Crystal record: CaTiB4C4 (P4/m)

The starting structure is that of YB2C2 (P4/mbm), with Y replaced by equal parts of Ca and Ti in one ordered arrangement.

We optimised the atoms and lattice with plane-wave PBEsol in GPAW, keeping the symmetry. For comparison we relaxed it with the machine-learned potential PET-OMat-S.

Computing times, on virtual CPUs of a shared server
Method | k-points | One run
PBEsol (GPAW) | 7×7×11 | 2.7 min on 2 CPUs
LAK (VASP) | 7×7×11 | not given
PET-OMat-S | n/a | under 1 s on 1 CPU
One run is the wall time to compute the 10-atom cell from scratch, at fixed geometry with those k-points, plus any analysis of its bands, orbitals and charges, which differs between methods.

The density of states is a broadened average over interpolated bands, and can be 20% or more from the value at the Fermi level itself. The formation energy's elemental references include diamond-cubic C. The k-mesh alone can make changes of about 3% in the density of states, so its trend here is hardly resolved.

The crystal is tetragonal (P4/m). Its primitive cell in JSON:
{"lattice_angstrom": [[-5.2819, 0.0, 0.0], [0.0, -5.2819, 0.0], [0.0, 0.0, 3.2492]], "species": ["B", "B", "B", "B", "C", "C", "C", "C", "Ca", "Ti"], "fractional": [[0.8675, 0.3607, 0.5], [0.1325, 0.6393, 0.5], [0.3607, 0.1325, 0.5], [0.6393, 0.8675, 0.5], [0.6677, 0.1583, 0.5], [0.3323, 0.8417, 0.5], [0.1583, 0.3323, 0.5], [0.8417, 0.6677, 0.5], [0.5, 0.5, 0.0], [0.0, 0.0, 0.0]]}

Property | Method and value
Formation energy (eV/atom) | PBEsol gives −0.233, PET-OMat-S gives −0.240
Volume per atom (Å³) | PBEsol gives 9.06, PET-OMat-S gives 9.41
Bulk modulus (GPa) | PET-OMat-S gives 162
Density of states at E_F (states/eV per atom) | PBEsol gives 0.13

It has no band gap in PBEsol, and the states at the Fermi level are mainly Ti d.

At 0 K, PET-OMat-S finds a vibration that is very soft or unstable.